Tetragonal NbV5Fe2 from first principles

NbV5Fe2 was modelled from Nb3Ru (P4/mmm) by replacing Ru by Fe, then replacing 83.3% of the Nb by V in an ordered pattern.

We optimised the atoms and lattice with plane-wave PBEsol in VASP, keeping the symmetry. We then ran r2SCAN (Quantum ESPRESSO) on the result. For comparison we relaxed it with the machine-learned potential MACE-MPA-0.

Computing times, on virtual CPUs of a shared AMD EPYC server
Method | k-points | One run
PBEsol (VASP) | 8×8×8 | not given
r2SCAN (Quantum ESPRESSO) | 8×8×8 | 10 min on 8 CPUs
OFR2 (VASP) | 8×8×8 | not given
HSE06 (VASP) | 6×6×6 | not given
MACE-MPA-0 | n/a | under 1 s on 1 CPU
One run is the wall time to compute the 8-atom cell from scratch, at fixed geometry with those k-points, plus any analysis of its bands, orbitals and charges, which differs between methods. HSE06 (VASP) takes its exact exchange from every second k-point along each axis.

The properties listed below are for a state with no moment on Fe. The density of states is a broadened average over interpolated bands, and can be 20% or more from the value at the Fermi level itself.

{"space_group": "I4/mmm (No. 139)", "abc_angstrom": [5.862, 5.862, 5.862], "angles": [90, 90, 90], "sites": [["Nb", "2a", 0, 0, 0], ["V", "2b", 0, 0, 0.5], ["V", "8f", 0.25, 0.25, 0.25], ["Fe", "4c", 0, 0.5, 0]]}

At 0 K, MACE-MPA-0 finds no imaginary vibration in a supercell of 64 atoms. Its PBEsol energy of mixing from Nb3Fe and V3Fe in the P4/mmm structure is +57 meV/atom.

Property | PBEsol | MACE-MPA-0 | r2SCAN
Formation energy (eV/atom) | −0.096 | −0.042 | n/a
Volume per atom (Å³) | 12.59 | 13.48 | n/a
Bulk modulus (GPa) | n/a | 214 | n/a
Density of states within 0.4 eV of E_F (states/eV per atom) | 0.85 | n/a | 0.72

It has no band gap in PBEsol, and the states at the Fermi level are mainly V d and Fe d.